Relaxed structures: ZnAl2GeN4

In ZnAl2GeN4, one N atom in 20 was replaced by P or S. All runs used one cell of 40 atoms, in which the atoms and the lattice relaxed.

ZnAl2GeN4 (I-42m), relaxed in r2SCAN+D3(BJ):
{"group": "I-42m", "cell": {"a": 4.447, "c": 8.696}, "sites": [["Al", "4d", 0, 0.5, 0.25], ["Ge", "2b", 0, 0, 0.5], ["N", "8i", 0.2336, 0.2336, 0.3693], ["Zn", "2a", 0, 0, 0]]}

P substituting for N in ZnAl2GeN4 (I-42m), 1 in 20, relaxed in r2SCAN:
40
Lattice="6.7597 -2.2379 4.4004 2.2633 6.7761 4.4169 -6.7697 2.249 4.4215" pbc="T T T"
Al 2.432 0.162 2.034
Al 0.014 2.253 2.196
N -1.064 1.099 3.272
N 3.532 1.096 3.252
N 1.058 3.441 3.254
Ge 4.509 0.015 4.429
Zn 2.24 2.204 4.368
Zn -2.258 2.3 4.364
Ge -0.018 4.478 4.379
Zn 2.265 6.77 4.42
Ge -0.114 0.105 4.551
N 3.458 3.419 5.478
N -5.552 3.506 5.513
N 1.006 5.557 5.508
N 3.497 -1.013 5.627
N 1.018 1.117 5.638
N 5.566 1.069 5.56
N -1.064 3.464 5.564
Al 2.111 4.353 6.44
Al 2.238 0.029 6.628
Al 4.499 2.27 6.589
Al -2.212 4.537 6.645
Al 0.044 6.777 6.647
Al -0.067 2.261 6.662
N -1.253 1.198 7.696
N 3.285 1.261 7.651
N 1.13 3.308 7.665
N 5.699 3.282 7.662
P 3.412 5.632 7.714
N -1.173 5.742 7.676
N -3.304 7.824 7.678
Ge 2.248 2.327 8.788
Ge -2.247 6.776 8.814
Zn 0.002 4.544 8.851
Zn 4.672 4.385 9.021
N -1.156 7.835 9.917
N 3.291 3.291 10.027
N 1.141 5.747 10.064
Al 2.244 4.531 11.045
Al -0.056 6.784 11.077

P substituting for N in ZnAl2GeN4 (I-42m), 1 in 20, relaxed in PBEsol:
40
Lattice="6.759 -2.2396 4.417 2.2656 6.7667 4.4222 -6.7597 2.2443 4.4206" pbc="T T T"
Al 2.432 0.166 2.036
Al 0.017 2.249 2.199
N -1.063 1.101 3.279
N 3.527 1.095 3.265
N 1.067 3.429 3.261
Ge 4.507 0.012 4.443
Zn 2.242 2.199 4.377
Zn -2.253 2.297 4.369
Ge -0.015 4.471 4.382
Zn 2.267 6.761 4.424
Ge -0.108 0.102 4.554
N 3.459 3.406 5.485
N -5.549 3.495 5.508
N 1.015 5.554 5.51
N 3.499 -1.023 5.642
N 1.031 1.116 5.644
N 5.573 1.067 5.573
N -1.06 3.451 5.568
Al 2.114 4.345 6.447
Al 2.243 0.024 6.642
Al 4.5 2.263 6.603
Al -0.062 2.254 6.673
Al -2.202 4.529 6.653
Al 0.054 6.765 6.656
N -1.24 1.185 7.711
N 3.293 1.249 7.67
N 1.129 3.309 7.68
N 5.696 3.276 7.682
P 3.425 5.614 7.727
N -1.158 5.727 7.689
N -3.299 7.816 7.685
Ge 2.253 2.324 8.802
Ge -2.238 6.766 8.822
Zn 0.009 4.535 8.865
Zn 4.682 4.369 9.048
N -1.14 7.824 9.924
N 3.302 3.282 10.047
N 1.146 5.729 10.075
Al 2.252 4.52 11.063
Al -0.049 6.772 11.092

S substituting for N in ZnAl2GeN4 (I-42m), 1 in 20, relaxed in r2SCAN:
40
Lattice="6.7537 -2.2393 4.4145 2.2629 6.7653 4.421 -6.7586 2.2431 4.424" pbc="T T T"
Al 2.415 0.148 2.051
Al 0.016 2.26 2.168
N -1.065 1.09 3.178
N 3.517 1.072 3.25
N 1.061 3.425 3.26
Ge 4.511 0.004 4.443
Zn 2.264 2.208 4.384
Zn -2.224 2.264 4.413
Ge -0.005 4.48 4.38
Ge -0.3 0.296 4.712
N 3.463 3.429 5.521
N -5.532 3.479 5.526
N 1.037 5.54 5.52
N 3.466 -1.043 5.598
N 1.114 1.114 5.643
N 5.559 1.076 5.559
N -1.041 3.481 5.573
Al 2.119 4.343 6.46
Al 2.268 0.007 6.643
Al -0.054 2.234 6.643
Al 4.505 2.255 6.607
Al -2.207 4.522 6.644
Al 0.035 6.755 6.617
N -1.226 1.187 7.725
N 3.316 1.225 7.685
N 1.16 3.29 7.673
N 5.699 3.296 7.672
N -1.172 5.729 7.684
N -3.293 7.802 7.677
S 3.309 5.713 7.781
Ge 2.264 2.29 8.804
Zn 0.005 4.511 8.842
Ge -2.247 6.761 8.827
Zn -4.487 9.001 8.846
Zn 4.656 4.37 9.006
N 3.305 3.286 10.019
N -1.191 7.807 9.962
N 1.141 5.649 10.068
Al 2.255 4.495 11.058
Al -0.014 6.774 11.068

S substituting for N in ZnAl2GeN4 (I-42m), 1 in 20, relaxed in PBEsol:
40
Lattice="6.7637 -2.2412 4.4109 2.2659 6.7757 4.4201 -6.7698 2.2472 4.4234" pbc="T T T"
Al 2.454 0.172 2.017
Al 0.016 2.261 2.182
N -1.067 1.093 3.247
N 3.509 1.088 3.266
N 1.066 3.438 3.257
Ge 4.515 0.01 4.444
Zn 2.253 2.222 4.387
Zn -2.257 2.296 4.395
Ge -0.004 4.479 4.395
Zn 2.267 6.773 4.419
Ge -0.193 0.186 4.617
N 3.466 3.429 5.512
N -5.562 3.476 5.527
N 1.038 5.571 5.522
N 3.469 -1.036 5.605
N 1.058 1.112 5.625
N 5.576 1.075 5.563
N -1.059 3.46 5.57
Al 2.101 4.33 6.429
Al 2.252 0.016 6.637
Al 4.508 2.259 6.6
Al -2.217 4.53 6.643
Al 0.033 6.771 6.632
Al -0.053 2.26 6.661
N -1.234 1.191 7.705
N 3.302 1.236 7.67
N 1.154 3.313 7.686
N 5.702 3.295 7.678
N -1.171 5.731 7.685
S 3.374 5.67 7.731
N -3.306 7.825 7.684
Ge 2.26 2.303 8.814
Ge -2.246 6.771 8.825
Zn -0.005 4.528 8.854
Zn 4.688 4.359 9.036
N -1.163 7.822 9.947
N 3.306 3.31 10.019
N 1.148 5.708 10.048
Al 2.254 4.52 11.056
Al -0.035 6.776 11.081

S substituting for N in ZnAl2GeN4 (I-42m), 1 in 20, relaxed in r2SCAN+D3(BJ):
40
Lattice="6.7313 -2.232 4.3997 2.255 6.7426 4.4063 -6.7363 2.236 4.4093" pbc="T T T"
Al 2.406 0.147 2.044
Al 0.016 2.252 2.16
N -1.062 1.087 3.167
N 3.505 1.069 3.239
N 1.059 3.412 3.25
Ge 4.496 0.004 4.429
Zn 2.256 2.2 4.369
Zn -2.217 2.256 4.398
Ge -0.005 4.465 4.365
Ge -0.301 0.297 4.699
N 5.541 1.073 5.54
N 3.451 3.417 5.502
N -5.516 3.467 5.507
N 1.034 5.523 5.501
N 3.454 -1.04 5.58
N 1.112 1.111 5.624
N -1.038 3.469 5.554
Al 2.112 4.329 6.438
Al 2.261 0.007 6.621
Al -0.055 2.226 6.621
Al 4.49 2.248 6.585
Al -2.199 4.507 6.622
Al 0.035 6.732 6.595
N 1.155 3.28 7.647
N 5.679 3.286 7.645
N -1.221 1.182 7.701
N 3.306 1.22 7.659
N -1.167 5.709 7.658
N -3.283 7.777 7.651
S 3.297 5.694 7.757
Ge 2.256 2.283 8.774
Zn 0.005 4.496 8.812
Ge -2.24 6.738 8.798
Zn -4.471 8.971 8.817
Zn 4.64 4.355 8.976
N -1.187 7.781 9.928
N 3.294 3.275 9.986
N 1.136 5.628 10.034
Al 2.248 4.48 11.021
Al -0.015 6.752 11.032
